Relaxed structures: InBi

Films of InBi were cut with (100) or (110) faces. Each has the bulk's composition, and bare surfaces. The in-plane lattice was held at the bulk's, and all atoms relaxed.

The (100) surface of InBi (I4/m), 12.0 Å film, relaxed in r2SCAN (our DFT code):
16
Lattice="12.1605 0 0 0 3.2825 0 0 0 22.4442" pbc="T T F"
Bi 4.414 1.641 6.541
Bi 7.702 1.641 6.463
In 1.484 0 7.02
In 10.829 1.641 6.978
Bi 7.822 1.641 9.541
Bi 4.58 1.641 9.615
In 10.81 0 9.719
In 1.413 1.641 9.801
In 4.667 0 12.643
In 7.43 1.641 12.726
Bi 1.501 0 12.829
Bi 10.418 0 12.903
In 4.597 1.641 15.425
In 7.412 0 15.466
Bi 1.666 0 15.903
Bi 10.539 0 15.981

The (100) surface of InBi (I4/m), 12.0 Å film, relaxed in PBEsol (our DFT code):
16
Lattice="12.011 0 0 0 3.2559 0 0 0 22.4442" pbc="T T F"
Bi 4.284 1.628 6.628
Bi 7.501 1.628 6.556
In 10.619 1.628 7.044
In 1.376 0 7.13
Bi 8.059 1.628 9.583
Bi 4.835 1.628 9.652
In 11.028 0 9.795
In 1.736 1.628 9.873
In 4.269 0 12.571
In 6.988 1.628 12.649
Bi 1.17 0 12.792
Bi 9.958 0 12.862
In 4.63 1.628 15.315
In 7.397 0 15.4
Bi 1.721 0 15.816
Bi 10.515 0 15.888

The (100) surface of InBi (I4/m), 12.0 Å film, relaxed in LDA (CP2K):
16
Lattice="11.9176 0 0 0 3.2301 0 0 0 22.4442" pbc="T T F"
Bi 7.556 1.615 6.538
Bi 4.334 1.615 6.617
In 1.455 0 7.117
In 10.633 1.615 7.065
Bi 7.672 1.615 9.58
Bi 4.487 1.615 9.652
In 10.602 0 9.754
In 1.378 1.615 9.837
In 4.581 0 12.607
In 7.275 1.615 12.691
Bi 1.472 0 12.793
Bi 10.205 0 12.864
In 4.504 1.615 15.327
In 7.243 0 15.379
Bi 1.625 0 15.828
Bi 10.32 0 15.907

The (110) surface of InBi (I4/m), 8.5 Å film, relaxed in r2SCAN (our DFT code):
8
Lattice="3.2825 0 0 -1.6412 8.5987 0 0 0 21.1147" pbc="T T F"
Bi 0 2.405 6.927
Bi 1.641 8.09 8.127
In 1.641 4.488 8.927
In 0 1.754 10.317
In 0 6.844 10.798
In 1.641 4.111 12.188
Bi 1.641 0.509 12.988
Bi 0 6.194 14.187

The (110) surface of InBi (I4/m), 8.5 Å film, relaxed in PBEsol (our DFT code):
8
Lattice="3.2559 0 0 -1.628 8.493 0 0 0 21.1147" pbc="T T F"
Bi 0 2.352 7.049
Bi 1.628 7.867 8.165
In 1.628 4.506 8.965
In 0 1.718 10.269
In 0 6.775 10.845
In 1.628 3.987 12.15
Bi 1.628 0.626 12.95
Bi 0 6.141 14.066

The (110) surface of InBi (I4/m), 8.5 Å film, relaxed in LDA (CP2K):
8
Lattice="3.2301 0 0 -1.615 8.427 0 0 0 21.1147" pbc="T T F"
Bi 0 2.431 7.152
Bi 1.615 7.829 8.174
In 1.615 4.554 9.017
In 0 1.682 10.276
In 0 6.745 10.839
In 1.615 3.873 12.098
Bi 1.615 0.598 12.941
Bi 0 5.996 13.963
